Trigonal In3GaBAs5 from first principles

The starting structure is that of InAs (F-43m), with 1/5 of the In replaced by Ga and 1/5 of the In replaced by B in one ordered arrangement.

Structure relaxed by r2SCAN in the program VASP. Relaxed separately: PBEsol (VASP) and the machine-learned potential PET-OMat-S.

Computing times, on virtual CPUs of a shared Intel Xeon server
Method | k-points | One run
r2SCAN (VASP) | 9×9×9 | 4.3 min on 8 CPUs
PBEsol (VASP) | 9×9×9 | 2.8 min on 4 CPUs
v2-sregTM (VASP) | 9×9×9 | 2.8 min on 6 CPUs
HSE06 (VASP) | 5×5×5 | 61 min on 16 CPUs
PET-OMat-S | n/a | under 1 s on 1 CPU
One run is the wall time to compute the 10-atom cell from scratch, at fixed geometry with those k-points, plus any analysis of its bands, orbitals and charges, which differs between methods.

A machine-learned potential finds that this structure, once disturbed, distorts and gains at least 49 meV per atom. The density of states is a broadened average over interpolated bands, and can be 20% or more from the value at the Fermi level itself.

Property | r2SCAN | PBEsol | PET-OMat-S
Formation energy (eV/atom) | −0.132 | 0.021 | −0.003
Volume per atom (Å³) | 24.44 | 24.17 | 25.29
Bulk modulus (GPa) | n/a | n/a | 57
Density of states at E_F (states/eV per atom) | 0.04 | 0.06 | n/a

It has no band gap in r2SCAN, and the states at the Fermi level are mainly As p. The tight-binding model GFN1-xTB has no result, as it failed a test of convergence.

At 0 K, PET-OMat-S finds no imaginary vibration in a supercell of 40 atoms.

{"space_group": "R3m (No. 160, hexagonal axes)", "abc_angstrom": [4.09, 4.09, 50.616], "angles": [90, 90, 120], "sites": [["B", "3a", 0, 0, 0.4455], ["Ga", "3a", 0, 0, 0.0557], ["As", "3a", 0, 0, 0.0076], ["As", "3a", 0, 0, 0.6023], ["As", "3a", 0, 0, 0.197], ["As", "3a", 0, 0, 0.7911], ["As", "3a", 0, 0, 0.4048], ["In", "3a", 0, 0, 0.654], ["In", "3a", 0, 0, 0.2486], ["In", "3a", 0, 0, 0.8432]]}